InGaNSb (Pm)

InGaNSb was derived from InGaPSb (Pm; itself made from GaSb by substitution) by replacing P by N.

Structure relaxed by PBEsol in the program VASP. Relaxed separately: the machine-learned potential PET-OMat-S.

Computing times, on virtual CPUs of a shared server
Method | k-points | One run
PBEsol (VASP) | 6×8×4 | 5.3 min on 1 CPU
SCAN (VASP) | 6×8×4 | 6.7 min on 4 CPUs
HSE06 (VASP) | 3×5×2 | 8.7 min on 8 CPUs
PET-OMat-S | n/a | under 1 s on 1 CPU
One run is the wall time to compute the 8-atom cell from scratch, at fixed geometry with those k-points, plus any analysis of its bands, orbitals and charges, which differs between methods.

The cell's proportions changed by 40% as it relaxed. The density of states is a broadened average over interpolated bands, and can be 20% or more from the value at the Fermi level itself.

The crystal is monoclinic (Pm). Its primitive cell in extended XYZ format, in Å:
8
Lattice="6.1067 -0.4262 0 0 0 -3.2864 -0.5683 8.7342 0" pbc="T T T"
N 1.464 5.574 0
N 1.213 2.346 0
Ga 2.053 6.228 -1.643
Ga 0.361 4.03 0
In 0.54 0.19 0
In 2.617 2.335 -1.643
Sb 3.909 -0.209 -1.643
Sb 4.459 4.429 -1.643

At 0 K, PET-OMat-S finds it unstable, with imaginary vibration in a supercell of 64 atoms (down to 90i cm⁻¹). In PBEsol it is unstable against its elements.

Method | Formation energy (eV/atom) | Volume per atom (Å³) | Bulk modulus (GPa) | Density of states at E_F (states/eV per atom)
PBEsol | 0.058 | 21.81 | n/a | 0.21
PET-OMat-S | 0.084 | 23.16 | 31 | n/a

It has no band gap in PBEsol.